Relaxed structures: MgO2

In MgO2, a fraction x of the O atoms was replaced by Se. Every composition used one cell of 12 atoms with 8 of these sites, and the atoms and the lattice relaxed.

Mg4Se3O5 (R3), unstable to distortion according to a learned potential, relaxed in PBEsol (VASP):
{"group": "R3", "cell": {"a": 7.707, "c": 9.64}, "sites": [["Mg", "3a", 0, 0, 0.4494], ["Mg", "9b", 0.1257, 0.7607, 0.8361], ["O", "3a", 0, 0, 0.1021], ["O", "3a", 0, 0, 0.9448], ["O", "9b", 0.0371, 0.7727, 0.3638], ["Se", "9b", 0.0889, 0.3967, 0.3013]]}

MgSeO (P213), relaxed in PBEsol (VASP):
{"group": "P2_13", "cell": {"a": 5.605}, "sites": [["Mg", "4a", 0.0577, 0.0577, 0.0577], ["O", "4a", 0.0947, 0.9053, 0.4053], ["Se", "4a", 0.1013, 0.6013, 0.8987]]}

Mg4Se7O (R3), relaxed in PBEsol (VASP):
{"group": "R3", "cell": {"a": 8.868, "c": 10.842}, "sites": [["Mg", "3a", 0, 0, 0.0093], ["Mg", "9b", 0.1986, 0.796, 0.3201], ["O", "3a", 0, 0, 0.6001], ["Se", "3a", 0, 0, 0.4199], ["Se", "9b", 0.0155, 0.2537, 0.8684], ["Se", "9b", 0.085, 0.6875, 0.8018]]}

MgSe2 (Pa-3), relaxed in r2SCAN (VASP):
{"group": "Pa-3", "cell": {"a": 6.465}, "sites": [["Mg", "4a", 0, 0, 0], ["Se", "8c", 0.1062, 0.6062, 0.8938]]}
